Relaxed structures: Mg3Cd5

A uniaxial stress strained Mg3Cd5 along [1-100]. Positive strain is tensile. The atoms and the rest of the lattice relaxed, so that the only stress is the imposed one.

Mg3Cd5 (P3m1), relaxed in PBEsol (VASP):
{"group": "P3m1", "cell": {"a": 3.145, "c": 19.663}, "sites": [["Cd", "1b", "1/3", "2/3", 0.3138], ["Cd", "1b", "1/3", "2/3", 0.8111], ["Cd", "1c", "2/3", "1/3", 0.1884], ["Cd", "1c", "2/3", "1/3", 0.4392], ["Cd", "1c", "2/3", "1/3", 0.6856], ["Mg", "1b", "1/3", "2/3", 0.065], ["Mg", "1b", "1/3", "2/3", 0.5625], ["Mg", "1c", "2/3", "1/3", 0.9344]]}

Mg3Cd5 (P3m1), -3% uniaxial strain along [1-100], relaxed in PBEsol (VASP):
{"group": "Cm", "cell": {"a": 5.283, "b": 3.223, "c": 19.655, "beta": 90.11}, "sites": [["Cd", "2a", 0.1654, 0.5, 0.1885], ["Cd", "2a", 0.1655, 0.5, 0.4391], ["Cd", "2a", 0.1678, 0.5, 0.6853], ["Cd", "2a", 0.3344, 0, 0.3138], ["Cd", "2a", 0.3374, 0, 0.8112], ["Mg", "2a", 0.1767, 0.5, 0.9347], ["Mg", "2a", 0.3258, 0, 0.5622], ["Mg", "2a", 0.3269, 0, 0.0651]]}

Mg3Cd5 (P3m1), -1.5% uniaxial strain along [1-100], relaxed in PBEsol (VASP):
{"group": "Cm", "cell": {"a": 5.365, "b": 3.183, "c": 19.685, "beta": 90.2}, "sites": [["Cd", "2a", 0.1652, 0.5, 0.4392], ["Cd", "2a", 0.1658, 0.5, 0.1885], ["Cd", "2a", "1/6", 0.5, 0.6854], ["Cd", "2a", 0.3345, 0, 0.3138], ["Cd", "2a", 0.3359, 0, 0.8112], ["Mg", "2a", 0.1719, 0.5, 0.9345], ["Mg", "2a", 0.3294, 0, 0.5623], ["Mg", "2a", 0.3308, 0, 0.065]]}

Mg3Cd5 (P3m1), +1.5% uniaxial strain along [1-100], relaxed in PBEsol (VASP):
{"group": "Cm", "cell": {"a": 5.528, "b": 3.134, "c": 19.555, "beta": 90.05}, "sites": [["Cd", "2a", 0.1677, 0.5, 0.8109], ["Cd", "2a", 0.168, 0.5, 0.314], ["Cd", "2a", 0.3324, 0, 0.1888], ["Cd", "2a", 0.3329, 0, 0.6853], ["Cd", "2a", 0.3331, 0, 0.4391], ["Mg", "2a", 0.165, 0.5, 0.5622], ["Mg", "2a", 0.1651, 0.5, 0.0653], ["Mg", "2a", 0.3358, 0, 0.9344]]}

Mg3Cd5 (P3m1), +3% uniaxial strain along [1-100], relaxed in PBEsol (VASP):
{"group": "Cm", "cell": {"a": 5.61, "b": 3.136, "c": 19.328, "beta": 90.13}, "sites": [["Cd", "2a", 0.1673, 0.5, 0.3141], ["Cd", "2a", 0.1678, 0.5, 0.8105], ["Cd", "2a", 0.3327, 0, 0.1894], ["Cd", "2a", 0.3335, 0, 0.6852], ["Cd", "2a", 0.3336, 0, 0.4388], ["Mg", "2a", 0.1636, 0.5, 0.5618], ["Mg", "2a", 0.1641, 0.5, 0.0659], ["Mg", "2a", 0.3374, 0, 0.9343]]}

Mg3Cd5 (P3m1), +3% uniaxial strain along [1-100], other dimensions held, relaxed in PBEsol (VASP):
{"group": "Cm", "cell": {"a": 5.61, "b": 3.144, "c": 19.672, "beta": 90.0}, "sites": [["Cd", "2a", 0.1681, 0.5, 0.1896], ["Cd", "2a", 0.1685, 0.5, 0.6858], ["Cd", "2a", 0.3322, 0, 0.8105], ["Cd", "2a", 0.333, 0, 0.3148], ["Cd", "2a", 0.3332, 0, 0.5611], ["Mg", "2a", 0.1638, 0.5, 0.4381], ["Mg", "2a", 0.1643, 0.5, 0.9341], ["Mg", "2a", 0.3369, 0, 0.0659]]}
